Orthorhombic VWB4 from first principles

VWB4 was derived from VB2 (P6/mmm) by making a 1 + 1 superlattice of V and W (10-10) planes.

How was it computed?
Structure relaxed by r2SCAN in our DFT code. Also run on that structure: RPA@r2SCAN (VASP). Relaxed separately: the hybrid HSE06 (our DFT code) and PBEsol (our DFT code).

Computing times, on virtual CPUs of a shared AMD EPYC server
Method | k-points | One run
r2SCAN (our DFT code) | 13×13×8 | 62 s on 1 CPU
r2SCAN (VASP) | 13×13×8 | not given
PBEsol (our DFT code) | 13×13×8 | 46 s on 1 CPU
rSCAN (GPAW) | 13×13×8 | not given
TASK (VASP) | 13×13×8 | not given
HSE06 (our DFT code) | 12×12×8 | 77 s on 4 CPUs
RPA@r2SCAN (VASP) | n/a | not given
PBEsol+DMFT (w2dynamics) | 12×12×6 | not given
One run is the wall time to compute the 6-atom cell from scratch, at fixed geometry with those k-points, plus any analysis of its bands, orbitals and charges, which differs between methods. The RPA's time for a cell covers about twenty starts of its program, on the primitive cell and several k-meshes, which count as one run. DMFT's k-points and times are for primitive cells, which can have fewer atoms, and one run covers its bands and all the iterations of its loop.

The RPA's numerical error is about 5 meV per atom in a crystal with a clear gap and 15 in one without, or at times three times that, so it doesn't resolve smaller differences. HSE06 tends to make a metal's bands too wide and its moments too large, so a GGA is often nearer to measurement. The density of states is a broadened average over interpolated bands, and can be 20% or more from the value at the Fermi level itself.

Where are the atoms?
The crystal is orthorhombic (Pmmm). Its primitive cell in extended XYZ format, in Å:
6
Lattice="3.0291 0 0 0 3.1246 0 0 0 5.2459" pbc="T T T"
B 1.515 1.562 0.901
B 0 1.562 3.475
B 0 1.562 1.77
B 1.515 1.562 4.345
W 0 0 0
V 1.515 0 2.623

What does the calculation predict?
Property | Method and value
Formation energy (eV/atom) | r2SCAN gives −0.423, HSE06 gives −0.429, PBEsol gives −0.475, RPA@r2SCAN gives −0.395
Volume per atom (Å³) | r2SCAN gives 8.28, HSE06 gives 8.18, PBEsol gives 8.20
Bulk modulus (GPa) | PBEsol gives 322
Density of states within 0.4 eV of E_F (states/eV per atom) | r2SCAN gives 0.44, HSE06 gives 0.33, PBEsol gives 0.46
Shear modulus (GPa) | PBEsol gives 202
Debye temperature from elasticity (K) | PBEsol gives 759

It has no band gap in r2SCAN, and the states at the Fermi level are mainly V d and W d. It has none in HSE06 either. Dynamical mean-field theory (PBEsol+DMFT in w2dynamics; U = 4.9 eV and J = 0.64 eV on V d) describes the paramagnet at 600 K. Such results depend on U and J. The paramagnet is a Fermi liquid. It has a mass enhancement of 1.2 and no large unscreened d moment.

What is known of its stability?
At 0 K, PBEsol finds no imaginary vibration at the zone centre.